Computed properties of RuCo (Pmma)

This crystal was modelled from RuIr (Pmma) by replacing Ir by Co.

The geometry is from r2SCAN (VASP, 450 eV cutoff) under symmetry constraints. Single-point runs followed with LAK (VASP). Values from PBEsol (VASP) and the machine-learned potential PET-OMat-S follow a separate relaxation.

Computing times, on virtual CPUs of a shared AMD EPYC server
Method | k-points | One run
r2SCAN (VASP) | 8×13×7 | 4.6 min on 4 CPUs
PBEsol (VASP) | 8×13×7 | 3.5 min on 1 CPU
r2SCAN+SOC (VASP) | 8×13×7 | 10 min on 12 CPUs
LAK (VASP) | 8×13×7 | 9.8 min on 2 CPUs
RPA@PBEsol (VASP) | n/a | 98 min on 16 CPUs
PET-OMat-S | n/a | under 1 s on 1 CPU
One run is the wall time to compute the 4-atom cell from scratch, at fixed geometry with those k-points, plus any analysis of its bands, orbitals and charges, which differs between methods. The RPA's time for a cell covers about twenty starts of its program, on the primitive cell and several k-meshes, which count as one run.

r2SCAN tends to overstate a metal's moments. The density of states is a broadened average over interpolated bands, and can be 20% or more from the value at the Fermi level itself. Bulk RuCo was computed with parallel spins. At its relaxed geometry under PBEsol, the lower of two antiparallel starts ends within 15 meV per magnetic atom, so the true order is left open. That test may not hold for r2SCAN, which finds much larger moments.

The crystal is orthorhombic (Pmma). Its primitive cell in JSON:
{"lattice_angstrom": [[4.1465, 0.0, 0.0], [0.0, 2.6307, 0.0], [0.0, 0.0, 4.425]], "species": ["Ru", "Ru", "Co", "Co"], "fractional": [[0.75, 0.0, 0.1716], [0.25, 0.0, 0.8284], [0.75, 0.5, 0.6635], [0.25, 0.5, 0.3365]]}

At 0 K, PBEsol finds no imaginary vibration at the zone centre. In r2SCAN it is unstable against its elements. The RPA's numerical error is about 5 meV per atom in a crystal with a clear gap and 15 in one without (40 in a magnetic metal), or at times three times that, so it doesn't resolve smaller differences. Its formation energies count from magnetic elements whose own energies can be 0.1 to 0.2 eV per atom off. In RPA@PBEsol (VASP), at the r2SCAN geometry and so with some strain energy, this crystal's formation energy from the elements is 0.129 eV/atom.

Property | r2SCAN | PBEsol | PET-OMat-S | LAK
Formation energy (eV/atom) | 0.179 | 0.083 | 0.103 | n/a
Spin moment per atom (μB) | 0.75 | 0.29 | n/a | 1.01
Volume per atom (Å³) | 12.07 | 11.66 | 12.12 | n/a
Bulk modulus (GPa) | n/a | n/a | 229 | n/a
Density of states at E_F (states/eV per atom) | 1.05 | 1.25 | n/a | 1.12
Highest phonon at Γ (cm⁻¹) | n/a | 279 | 254 | n/a

It has no band gap in r2SCAN, and the states at the Fermi level are mainly Co d and Ru d.

A sample of this composition has been made, with a cell that fits P63/mmc (Koester and Horn, 1952).